Relaxed structures: Ga2SeS

In Ga2SeS, every Ga atom was replaced by Al or In. Each began in the structure of Ga2SeS, and the atoms and the lattice relaxed within its symmetry.

Ga2SeS (R3m), relaxed in LDA (GPAW):
{"group": "R3m", "cell": {"a": 3.643, "c": 23.074}, "sites": [["Ga", "3a", 0, 0, 0.0542], ["Ga", "3a", 0, 0, 0.9495], ["S", "3a", 0, 0, 0.7665], ["Se", "3a", 0, 0, 0.5639]]}

Ga2SeS (R3m), relaxed in r2SCAN+rVV10 (VASP):
{"group": "R3m", "cell": {"a": 3.667, "c": 23.719}, "sites": [["Ga", "3a", 0, 0, 0.0531], ["Ga", "3a", 0, 0, 0.9506], ["S", "3a", 0, 0, 0.7635], ["Se", "3a", 0, 0, 0.5668]]}

Ga2SeS (R3m), relaxed in PBEsol+D3 (SIESTA):
{"group": "R3m", "cell": {"a": 3.672, "c": 22.936}, "sites": [["Ga", "3a", 0, 0, 0.0509], ["Ga", "3a", 0, 0, 0.9452], ["S", "3a", 0, 0, 0.2324], ["Se", "3a", 0, 0, 0.4376]]}

Al2SeS (R3m), relaxed in LDA (GPAW):
{"group": "R3m", "cell": {"a": 3.609, "c": 23.763}, "sites": [["Al", "3a", 0, 0, 0.056], ["Al", "3a", 0, 0, 0.9481], ["S", "3a", 0, 0, 0.7659], ["Se", "3a", 0, 0, 0.564]]}

Al2SeS (R3m), relaxed in PBEsol+D3 (SIESTA):
{"group": "R3m", "cell": {"a": 3.63, "c": 23.813}, "sites": [["Al", "3a", 0, 0, 0.056], ["Al", "3a", 0, 0, 0.9481], ["S", "3a", 0, 0, 0.7668], ["Se", "3a", 0, 0, 0.5631]]}

In2SeS (R3m), relaxed in LDA (GPAW):
{"group": "R3m", "cell": {"a": 3.888, "c": 23.97}, "sites": [["In", "3a", 0, 0, 0.0551], ["In", "3a", 0, 0, 0.941], ["S", "3a", 0, 0, 0.2269], ["Se", "3a", 0, 0, 0.443]]}

In2SeS (R3m), relaxed in PBEsol+D3 (SIESTA):
{"group": "R3m", "cell": {"a": 3.943, "c": 23.815}, "sites": [["In", "3a", 0, 0, 0.0601], ["In", "3a", 0, 0, 0.944], ["S", "3a", 0, 0, 0.775], ["Se", "3a", 0, 0, 0.5549]]}

Al2SeS (R3m), held on the lattice of Ga2SeS, relaxed in rev-vdW-DF2 (Quantum ESPRESSO):
{"group": "R3m", "cell": {"a": 3.698, "c": 23.555}, "sites": [["Al", "3a", 0, 0, 0.0528], ["Al", "3a", 0, 0, 0.9431], ["S", "3a", 0, 0, 0.2336], ["Se", "3a", 0, 0, 0.4365]]}

Al2SeS (R3m), held on the lattice of Ga2SeS, relaxed in LDA (GPAW):
{"group": "R3m", "cell": {"a": 3.642, "c": 23.077}, "sites": [["Al", "3a", 0, 0, 0.0531], ["Al", "3a", 0, 0, 0.9426], ["S", "3a", 0, 0, 0.2324], ["Se", "3a", 0, 0, 0.4379]]}

Al2SeS (R3m), held on the lattice of Ga2SeS, relaxed in r2SCAN+rVV10 (VASP):
{"group": "R3m", "cell": {"a": 3.667, "c": 23.722}, "sites": [["Al", "3a", 0, 0, 0.0563], ["Al", "3a", 0, 0, 0.9479], ["S", "3a", 0, 0, 0.7647], ["Se", "3a", 0, 0, 0.565]]}

Al2SeS (R3m), held on the lattice of Ga2SeS, relaxed in PBEsol+D3 (SIESTA):
{"group": "R3m", "cell": {"a": 3.672, "c": 22.942}, "sites": [["Al", "3a", 0, 0, 0.0578], ["Al", "3a", 0, 0, 0.9465], ["S", "3a", 0, 0, 0.7688], ["Se", "3a", 0, 0, 0.5609]]}
